Relaxed structures: Be2Zn4SeTe5

In Be2Zn4SeTe5, one Zn atom in 12 (site 4 of 4) was replaced by Li or Al. All runs used one cell of 36 atoms, in which the atoms and the lattice relaxed.

Be2Zn4SeTe5 (Cm), relaxed in HSE06:
{"group": "Cm", "cell": {"a": 15.536, "b": 4.153, "c": 9.955, "beta": 105.94}, "sites": [["Be", "2a", 0.0579, 0.5, 0.1129], ["Be", "2a", 0.2203, 0, 0.453], ["Se", "2a", 0.2349, 0.5, 0.5799], ["Te", "2a", 0.016, 0, 0.6516], ["Te", "2a", 0.0759, 0, 0.2605], ["Te", "2a", 0.1734, 0.5, 0.988], ["Te", "2a", 0.3392, 0, 0.3339], ["Te", "2a", 0.4075, 0, 0.9418], ["Zn", "2a", 0.1205, 0.5, 0.7122], ["Zn", "2a", 0.2765, 0, 0.0631], ["Zn", "2a", 0.3824, 0.5, 0.7694], ["Zn", "2a", 0.4454, 0.5, 0.3836]]}

Li substituting for Zn (site 4 of 4) in Be2Zn4SeTe5 (Cm), 1 in 12, relaxed in r2SCAN:
36
Lattice="-2.7585 0 9.5609 7.7989 -6.1537 -0.0101 7.7989 6.1537 -0.0101" pbc="T T T"
Zn 11.944 -2.096 0.575
Li 4.23 0 0.59
Zn 11.944 2.096 0.575
Be 8.376 -4.091 1.05
Be 8.406 0 1.014
Be 8.376 4.091 1.05
Te 8.248 -2.041 2.484
Te 0.445 0 2.506
Te 8.248 2.041 2.484
Te 4.368 -4.094 3.174
Te 4.324 0 3.184
Te 4.368 4.094 3.174
Zn 5.881 -2.009 3.642
Zn 13.695 0 3.638
Zn 5.881 2.009 3.642
Be 9.982 -2.061 4.331
Be 9.982 2.061 4.331
Be 2.204 0 4.373
Se 2.055 -2.056 5.584
Se 9.86 0 5.55
Se 2.055 2.056 5.584
Te 6.252 -2.06 6.2
Te -1.568 0 6.227
Te 6.252 2.06 6.2
Zn 7.728 -4.101 6.842
Zn 7.723 0 6.802
Zn 7.728 4.101 6.842
Zn 3.871 -2.021 7.338
Zn 11.636 0 7.335
Zn 3.871 2.021 7.338
Te 3.733 -4.09 8.984
Te 3.793 0 8.975
Te 3.733 4.09 8.984
Te -0.049 -2.023 9.449
Te 7.815 0 9.42
Te -0.049 2.023 9.449

Li substituting for Zn (site 4 of 4) in Be2Zn4SeTe5 (Cm), 1 in 12, relaxed in PBEsol:
36
Lattice="-2.7401 0 9.4797 7.7367 -6.0926 -0.0129 7.7367 6.0926 -0.0129" pbc="T T T"
Zn 11.847 -2.082 0.568
Li 4.21 0 0.584
Zn 11.847 2.082 0.568
Be 8.306 -4.052 1.041
Be 8.347 0 1.004
Be 8.306 4.052 1.041
Te 8.19 -2.019 2.454
Te 0.446 0 2.484
Te 8.19 2.019 2.454
Te 4.274 0 3.149
Te 4.324 -4.051 3.151
Te 4.324 4.051 3.151
Zn 5.837 -1.986 3.597
Zn 13.584 0 3.596
Zn 5.837 1.986 3.597
Be 9.893 -2.04 4.295
Be 2.172 0 4.341
Be 9.893 2.04 4.295
Se 2.038 -2.035 5.53
Se 9.782 0 5.492
Se 2.038 2.035 5.53
Te 6.198 -2.041 6.141
Te 6.198 2.041 6.141
Te -1.562 0 6.174
Zn 7.663 0 6.738
Zn 7.669 -4.061 6.782
Zn 7.669 4.061 6.782
Zn 3.838 -2.002 7.27
Zn 11.537 0 7.269
Zn 3.838 2.002 7.27
Te 3.701 -4.048 8.913
Te 3.765 0 8.904
Te 3.701 4.048 8.913
Te 7.749 0 9.334
Te -0.055 -1.985 9.373
Te -0.055 1.985 9.373

Li substituting for Zn (site 4 of 4) in Be2Zn4SeTe5 (Cm), 1 in 12, relaxed in HSE06:
36
Lattice="-2.7771 0 9.5674 7.8095 -6.1675 -0.0222 7.8095 6.1675 -0.0222" pbc="T T T"
Zn 11.956 -2.104 0.562
Li 4.24 0 0.582
Zn 11.956 2.104 0.562
Be 8.391 -4.101 1.041
Be 8.421 0 1.007
Be 8.391 4.101 1.041
Te 8.266 -2.046 2.462
Te 0.45 0 2.498
Te 8.266 2.046 2.462
Te 4.358 -4.104 3.183
Te 4.314 0 3.176
Te 4.358 4.104 3.183
Zn 5.887 -2.014 3.624
Zn 13.712 0 3.615
Zn 5.887 2.014 3.624
Be 9.984 -2.065 4.305
Be 9.984 2.065 4.305
Be 2.194 0 4.353
Se 9.864 0 5.516
Se 2.049 -2.059 5.559
Se 2.049 2.059 5.559
Te 6.25 -2.066 6.196
Te -1.581 0 6.238
Te 6.25 2.066 6.196
Zn 7.734 -4.113 6.83
Zn 7.725 0 6.785
Zn 7.734 4.113 6.83
Zn 3.86 -2.024 7.336
Zn 11.635 0 7.321
Zn 3.86 2.024 7.336
Te 3.733 -4.099 8.996
Te 3.79 0 8.99
Te 3.733 4.099 8.996
Te 7.798 0 9.419
Te -0.069 -2.014 9.467
Te -0.069 2.014 9.467

Al substituting for Zn (site 4 of 4) in Be2Zn4SeTe5 (Cm), 1 in 12, relaxed in r2SCAN:
36
Lattice="-2.7286 0 9.542 7.7832 -6.2436 0.0096 7.7832 6.2436 0.0096" pbc="T T T"
Zn 11.945 -2.044 0.617
Al 4.107 0 0.596
Zn 11.945 2.044 0.617
Be 8.362 -4.156 1.102
Be 8.382 0 1.119
Be 8.362 4.156 1.102
Te 8.257 -2.084 2.513
Te 0.465 0 2.496
Te 8.257 2.084 2.513
Te 4.375 -4.164 3.19
Te 4.391 0 3.2
Te 4.375 4.164 3.19
Zn 5.903 -2.114 3.678
Zn 13.662 0 3.683
Zn 5.903 2.114 3.678
Be 2.176 0 4.335
Be 9.981 -2.08 4.355
Be 9.981 2.08 4.355
Se 2.071 -2.076 5.538
Se 2.071 2.076 5.538
Se 9.862 0 5.569
Te 6.247 -2.069 6.244
Te -1.535 0 6.228
Te 6.247 2.069 6.244
Zn 7.705 -4.161 6.75
Zn 7.705 4.161 6.75
Zn 7.727 0 6.799
Zn 3.832 -2.103 7.326
Zn 3.832 2.103 7.326
Zn 11.632 0 7.356
Te 3.781 -4.162 8.989
Te 3.777 0 8.995
Te 3.781 4.162 8.989
Te 0.008 -2.118 9.413
Te 7.777 0 9.439
Te 0.008 2.118 9.413

Al substituting for Zn (site 4 of 4) in Be2Zn4SeTe5 (Cm), 1 in 12, relaxed in PBEsol:
36
Lattice="-2.7092 0 9.4674 7.72 -6.188 0.0073 7.72 6.188 0.0073" pbc="T T T"
Zn 11.848 -2.026 0.614
Al 4.066 0 0.599
Zn 11.848 2.026 0.614
Be 8.293 -4.118 1.092
Be 8.311 0 1.108
Be 8.293 4.118 1.092
Te 8.198 -2.065 2.487
Te 0.472 0 2.47
Te 8.198 2.065 2.487
Te 4.333 -4.128 3.17
Te 4.351 0 3.196
Te 4.333 4.128 3.17
Zn 5.859 -2.096 3.639
Zn 13.559 0 3.639
Zn 5.859 2.096 3.639
Be 9.894 -2.059 4.324
Be 2.155 0 4.313
Be 9.894 2.059 4.324
Se 2.057 -2.06 5.488
Se 9.782 0 5.513
Se 2.057 2.06 5.488
Te 6.191 -2.05 6.192
Te -1.525 0 6.174
Te 6.191 2.05 6.192
Zn 7.645 -4.123 6.694
Zn 7.665 0 6.742
Zn 7.645 4.123 6.694
Zn 3.799 -2.086 7.269
Zn 11.534 0 7.291
Zn 3.799 2.086 7.269
Te 3.749 -4.127 8.92
Te 3.751 0 8.919
Te 3.749 4.127 8.92
Te -0.008 -2.109 9.333
Te -0.008 2.109 9.333
Te 7.706 0 9.359

Al substituting for Zn (site 4 of 4) in Be2Zn4SeTe5 (Cm), 1 in 12, relaxed in HSE06:
36
Lattice="-2.7377 0 9.5862 7.7893 -6.2263 0.004 7.7893 6.2263 0.004" pbc="T T T"
Zn 11.952 -2.044 0.627
Al 4.112 0 0.62
Zn 11.952 2.044 0.627
Be 8.367 -4.149 1.099
Be 8.386 0 1.119
Be 8.367 4.149 1.099
Te 8.272 -2.079 2.505
Te 0.476 0 2.498
Te 8.272 2.079 2.505
Te 4.364 -4.154 3.211
Te 4.379 0 3.222
Te 4.364 4.154 3.211
Zn 5.914 -2.109 3.689
Zn 13.681 0 3.689
Zn 5.914 2.109 3.689
Be 9.978 -2.066 4.351
Be 2.175 0 4.352
Be 9.978 2.066 4.351
Se 2.072 -2.073 5.537
Se 2.072 2.073 5.537
Se 9.861 0 5.555
Te 6.249 -2.066 6.266
Te -1.54 0 6.253
Te 6.249 2.066 6.266
Zn 7.722 -4.153 6.78
Zn 7.735 0 6.824
Zn 7.722 4.153 6.78
Zn 3.828 -2.101 7.355
Zn 11.626 0 7.374
Zn 3.828 2.101 7.355
Te 3.782 -4.154 9.042
Te 3.765 0 9.044
Te 3.782 4.154 9.042
Te -0.012 -2.096 9.463
Te 7.765 0 9.477
Te -0.012 2.096 9.463
